Relaxed structures: TiSi2

Hydrostatic pressure was applied to TiSi2. The atoms and the lattice relaxed at each pressure.

TiSi2 (Fddd), relaxed in optB88-vdW (SIESTA):
{"group": "Fddd", "origin": 2, "cell": {"a": 4.85, "b": 8.341, "c": 8.613}, "sites": [["Si", "16f", 0.125, 0.2891, 0.125], ["Ti", "8b", 0.125, 0.125, 0.625]]}

TiSi2 (Fddd), at 2 GPa, relaxed in PBEsol (our DFT code):
{"group": "Fddd", "origin": 2, "cell": {"a": 4.737, "b": 8.137, "c": 8.477}, "sites": [["Si", "16f", 0.125, 0.2886, 0.125], ["Ti", "8b", 0.125, 0.125, 0.625]]}

TiSi2 (Fddd), at 2 GPa, relaxed in PBE (VASP):
{"group": "Fddd", "origin": 2, "cell": {"a": 4.78, "b": 8.218, "c": 8.539}, "sites": [["Si", "16f", 0.125, 0.2879, 0.125], ["Ti", "8b", 0.125, 0.125, 0.625]]}

TiSi2 (Fddd), at 2 GPa, relaxed in r2SCAN (our DFT code):
{"group": "Fddd", "origin": 2, "cell": {"a": 4.757, "b": 8.183, "c": 8.495}, "sites": [["Si", "16f", 0.125, 0.2876, 0.125], ["Ti", "8b", 0.125, 0.125, 0.625]]}

TiSi2 (Fddd), at 2 GPa, relaxed in optB88-vdW (SIESTA):
{"group": "Fddd", "origin": 2, "cell": {"a": 4.825, "b": 8.288, "c": 8.581}, "sites": [["Si", "16f", 0.125, 0.2891, 0.125], ["Ti", "8b", 0.125, 0.125, 0.625]]}

TiSi2 (Fddd), at 4 GPa, relaxed in PBE (VASP):
{"group": "Fddd", "origin": 2, "cell": {"a": 4.759, "b": 8.176, "c": 8.511}, "sites": [["Si", "16f", 0.125, 0.288, 0.125], ["Ti", "8b", 0.125, 0.125, 0.625]]}

TiSi2 (Fddd), at 4 GPa, relaxed in r2SCAN (our DFT code):
{"group": "Fddd", "origin": 2, "cell": {"a": 4.736, "b": 8.142, "c": 8.468}, "sites": [["Si", "16f", 0.125, 0.2877, 0.125], ["Ti", "8b", 0.125, 0.125, 0.625]]}

TiSi2 (Fddd), at 4 GPa, relaxed in optB88-vdW (SIESTA):
{"group": "Fddd", "origin": 2, "cell": {"a": 4.8, "b": 8.243, "c": 8.55}, "sites": [["Si", "16f", 0.125, 0.2891, 0.125], ["Ti", "8b", 0.125, 0.125, 0.625]]}

TiSi2 (Fddd), at 6 GPa, relaxed in PBE (VASP):
{"group": "Fddd", "origin": 2, "cell": {"a": 4.739, "b": 8.136, "c": 8.484}, "sites": [["Si", "16f", 0.125, 0.288, 0.125], ["Ti", "8b", 0.125, 0.125, 0.625]]}

TiSi2 (Fddd), at 6 GPa, relaxed in optB88-vdW (SIESTA):
{"group": "Fddd", "origin": 2, "cell": {"a": 4.777, "b": 8.201, "c": 8.522}, "sites": [["Si", "16f", 0.125, 0.289, 0.125], ["Ti", "8b", 0.125, 0.125, 0.625]]}
